Relaxed structures: RuCo3Si4

Biaxial strain was applied to RuCo3Si4 in the (0001) plane. Positive strain is tensile. Indices refer to the conventional cell of the ordered crystal (R3). On the cubic axes of the simpler crystal in which Co and Ru aren't told apart, (0001) is of the type {111}. The atoms and the rest of the lattice relaxed, so that the only stress is the imposed one.

RuCo3Si4 (R3), -2% biaxial strain in the (0001) plane, spin-polarized, relaxed in PBEsol:
{"group": "R3", "cell": {"a": 6.192, "c": 7.928}, "sites": [["Co", "9b", 0.1052, 0.6928, 0.5483], ["Ru", "3a", 0, 0, 0.36], ["Si", "3a", 0, 0, 0.6618], ["Si", "9b", 0.0374, 0.2627, 0.1111]]}

RuCo3Si4 (R3), -1% biaxial strain in the (0001) plane, spin-polarized, relaxed in PBEsol:
{"group": "R3", "cell": {"a": 6.255, "c": 7.86}, "sites": [["Co", "9b", 0.104, 0.6916, 0.5479], ["Ru", "3a", 0, 0, 0.3603], ["Si", "3a", 0, 0, 0.6627], ["Si", "9b", 0.0379, 0.2636, 0.1111]]}

RuCo3Si4 (R3), +1% biaxial strain in the (0001) plane, spin-polarized, relaxed in PBEsol:
{"group": "R3", "cell": {"a": 6.382, "c": 7.733}, "sites": [["Co", "9b", 0.0227, 0.7677, 0.1195], ["Ru", "3a", 0, 0, 0.6395], ["Si", "3a", 0, 0, 0.3352], ["Si", "9b", 0.1065, 0.401, 0.5556]]}

RuCo3Si4 (R3), +2% biaxial strain in the (0001) plane, spin-polarized, relaxed in PBEsol:
{"group": "R3", "cell": {"a": 6.445, "c": 7.671}, "sites": [["Co", "9b", 0.0216, 0.766, 0.1199], ["Ru", "3a", 0, 0, 0.6396], ["Si", "3a", 0, 0, 0.334], ["Si", "9b", 0.1058, 0.3999, 0.5556]]}

RuCo3Si4 (R3), +2% biaxial strain in the (0001) plane, other dimensions held, spin-polarized, relaxed in PBEsol:
{"group": "R3", "cell": {"a": 6.445, "c": 7.795}, "sites": [["Co", "9b", 0.02, 0.7667, 0.1201], ["Ru", "3a", 0, 0, 0.6382], ["Si", "3a", 0, 0, 0.3347], ["Si", "9b", 0.1074, 0.4008, 0.5556]]}
